Relaxed structures: BaInGe

Films of BaInGe with (11-20) faces were cut to different thicknesses. Each has the bulk's composition, and bare surfaces. Indices refer to the conventional cell of the ordered crystal (P3m1). The in-plane lattice was held at the bulk's, and all atoms relaxed.

The (11-20) surface of BaInGe (P3m1), 4.6 Å film, relaxed in r2SCAN (VASP):
6
Lattice="5.2271 0 0 0 7.9436 0 0 0 15.2793" pbc="T T F"
In 2.648 6.813 6.137
Ba 0.035 3.71 6.474
Ge 2.649 1.393 6.934
Ge 2.649 5.364 8.346
Ba 0.035 7.681 8.805
In 2.648 2.841 9.142

The (11-20) surface of BaInGe (P3m1), 4.6 Å film, relaxed in PBEsol (GPAW):
6
Lattice="5.088 0 0 0 7.8957 0 0 0 15.2793" pbc="T T F"
In 2.578 6.759 6.137
Ba 0.034 3.706 6.488
Ge 2.579 1.379 6.935
Ge 2.579 5.327 8.344
Ba 0.034 7.653 8.791
In 2.578 2.811 9.142

The (11-20) surface of BaInGe (P3m1), 6.8 Å film, relaxed in r2SCAN (VASP):
9
Lattice="5.2271 0 0 0 7.9436 0 0 0 17.5586" pbc="T T F"
Ge 2.647 1.468 6.356
Ba 0.035 3.739 6.366
In 2.651 6.798 6.531
In 2.65 2.525 8.779
Ge 2.647 5.268 8.779
Ba 0.036 7.917 8.779
In 2.651 6.798 11.028
Ge 2.647 1.468 11.203
Ba 0.035 3.739 11.192

The (11-20) surface of BaInGe (P3m1), 6.8 Å film, relaxed in PBEsol (GPAW):
9
Lattice="5.088 0 0 0 7.8957 0 0 0 17.5586" pbc="T T F"
Ge 2.579 1.462 6.348
Ba 0.034 3.748 6.434
In 2.578 6.751 6.56
In 2.578 2.477 8.779
Ge 2.579 5.212 8.779
Ba 0.034 7.867 8.779
In 2.578 6.751 10.999
Ba 0.034 3.748 11.125
Ge 2.579 1.462 11.21

The (11-20) surface of BaInGe (P3m1), 9.1 Å film, relaxed in r2SCAN (VASP):
12
Lattice="5.2271 0 0 0 7.9436 0 0 0 19.8378" pbc="T T F"
In 2.649 6.706 6.224
Ba 0.035 3.755 6.26
Ge 2.649 1.424 6.511
Ge 2.649 5.339 8.654
Ba 0.035 7.906 8.674
In 2.649 2.672 8.821
In 2.649 6.644 11.017
Ge 2.649 1.367 11.184
Ba 0.035 3.935 11.164
Ge 2.649 5.396 13.327
In 2.649 2.734 13.614
Ba 0.035 7.727 13.578

The (11-20) surface of BaInGe (P3m1), 9.1 Å film, relaxed in PBEsol (GPAW):
12
Lattice="5.088 0 0 0 7.8957 0 0 0 19.8378" pbc="T T F"
Ba 0.034 3.766 6.345
In 2.578 6.664 6.263
Ge 2.578 1.417 6.53
Ge 2.578 5.289 8.653
Ba 0.034 7.86 8.698
In 2.578 2.638 8.843
In 2.578 6.585 10.995
Ba 0.034 3.912 11.14
Ge 2.578 1.341 11.185
Ge 2.578 5.365 13.308
Ba 0.034 7.714 13.493
In 2.578 2.717 13.575

The (11-20) surface of BaInGe (P3m1), 11.4 Å film, relaxed in r2SCAN (VASP):
15
Lattice="5.2271 0 0 0 7.9436 0 0 0 22.1171" pbc="T T F"
Ba 0.033 3.739 6.166
In 2.66 6.673 6.185
Ge 2.641 1.429 6.41
Ba 0.036 7.904 8.637
In 2.646 2.672 8.721
Ge 2.646 5.36 8.675
Ge 2.659 1.359 11.059
Ba 0.033 3.985 11.059
In 2.647 6.625 11.059
In 2.646 2.672 13.396
Ge 2.646 5.36 13.442
Ba 0.036 7.904 13.48
Ge 2.641 1.429 15.707
In 2.66 6.673 15.932
Ba 0.033 3.739 15.951

The (11-20) surface of BaInGe (P3m1), 11.4 Å film, relaxed in PBEsol (GPAW):
15
Lattice="5.088 0 0 0 7.8957 0 0 0 22.1171" pbc="T T F"
In 2.583 6.636 6.249
Ba 0.033 3.757 6.271
Ge 2.574 1.423 6.429
In 2.577 2.64 8.747
Ge 2.577 5.313 8.693
Ba 0.035 7.861 8.677
Ge 2.585 1.332 11.059
Ba 0.033 3.951 11.059
In 2.577 6.572 11.059
In 2.577 2.64 13.37
Ge 2.577 5.313 13.424
Ba 0.035 7.861 13.44
Ge 2.574 1.423 15.688
Ba 0.033 3.757 15.846
In 2.583 6.636 15.868
